Relaxed structures: BaBiAsO6

In BaBiAsO6, every As atom was replaced by P or Sb. Each began in the structure of BaBiAsO6, and the atoms and the lattice relaxed within its symmetry.

BaBiAsO6 (P312), relaxed in r2SCAN+D3(BJ)-ATM (our DFT code):
{"group": "P312", "cell": {"a": 5.269, "c": 5.756}, "sites": [["As", "1b", 0, 0, 0.5], ["Ba", "1c", "1/3", "2/3", 0], ["Bi", "1f", "2/3", "1/3", 0.5], ["O", "6l", 0.2978, 0.0315, 0.6906]]}

BaBiAsO6 (P312), relaxed in MS-PBEl (VASP):
{"group": "P312", "cell": {"a": 5.34, "c": 5.846}, "sites": [["As", "1b", 0, 0, 0.5], ["Ba", "1c", "1/3", "2/3", 0], ["Bi", "1f", "2/3", "1/3", 0.5], ["O", "6l", 0.2979, 0.0318, 0.6908]]}

BaBiSbO6 (P312), held on the lattice of BaBiAsO6, relaxed in r2SCAN+D3(BJ)-ATM (our DFT code):
{"group": "P312", "cell": {"a": 5.269, "c": 5.757}, "sites": [["Ba", "1c", "1/3", "2/3", 0], ["Bi", "1f", "2/3", "1/3", 0.5], ["O", "6l", 0.319, 0.0366, 0.7019], ["Sb", "1b", 0, 0, 0.5]]}

BaBiSbO6 (P312), held on the lattice of BaBiAsO6, relaxed in MS-PBEl (VASP):
{"group": "P312", "cell": {"a": 5.341, "c": 5.845}, "sites": [["Ba", "1c", "1/3", "2/3", 0], ["Bi", "1f", "2/3", "1/3", 0.5], ["O", "6l", 0.3182, 0.0362, 0.7014], ["Sb", "1b", 0, 0, 0.5]]}
